ZnAl2O4 (I4/mmm)

This crystal was built from MgSc2O4 (I4/mmm; itself made from MgLa2O4 by substitution) by replacing Sc by La, then replacing Mg by Zn, then replacing La by Al.

How was it computed?
Structure relaxed by PBEsol in the program VASP. Relaxed separately: the machine-learned potential MACE-MPA-0.

Computing times, on virtual CPUs of a shared server
Method | k-points | One run
PBEsol (VASP) | 9×9×9 | 84 s on 1 CPU
r2SCAN (VASP) | 9×9×9 | 7 min on 2 CPUs
MACE-MPA-0 | n/a | under 1 s on 1 CPU
One run is the wall time to compute the 7-atom cell from scratch, at fixed geometry with those k-points, plus any analysis of its bands, orbitals and charges, which differs between methods.

A machine-learned potential finds that this structure, once disturbed, distorts and gains at least 1046 meV per atom. The density of states is a broadened average over interpolated bands, and can be 20% or more from the value at the Fermi level itself.

What does the calculation predict?
Formation energy (eV/atom): PBEsol gives −1.497, MACE-MPA-0 gives −1.558
Volume per atom (Å³): PBEsol gives 10.44, MACE-MPA-0 gives 11.05
Density of states at E_F (states/eV per atom): PBEsol gives 0.09

It has no band gap in PBEsol.

What has been measured?
A sample of this composition has been made, with a cell that fits Fd-3m (Tangcharoen et al., 2019).

What is known of its stability?
At 0 K, MACE-MPA-0 finds it unstable, with imaginary vibration at the zone centre (down to 406i cm⁻¹).

Where are the atoms?
The crystal is tetragonal (I4/mmm). Its primitive cell in POSCAR format:
ZnAl2O4
1.0
2.6823 0 -2.6823
2.6823 0 2.6823
2.6823 -5.0783 0
O Zn Al
4 1 2
Direct
0.5 0 0
0 0.5 0
0.801 0.801 0.3979
0.199 0.199 0.6021
0 0 0
0.6352 0.6352 0.7296
0.3648 0.3648 0.2704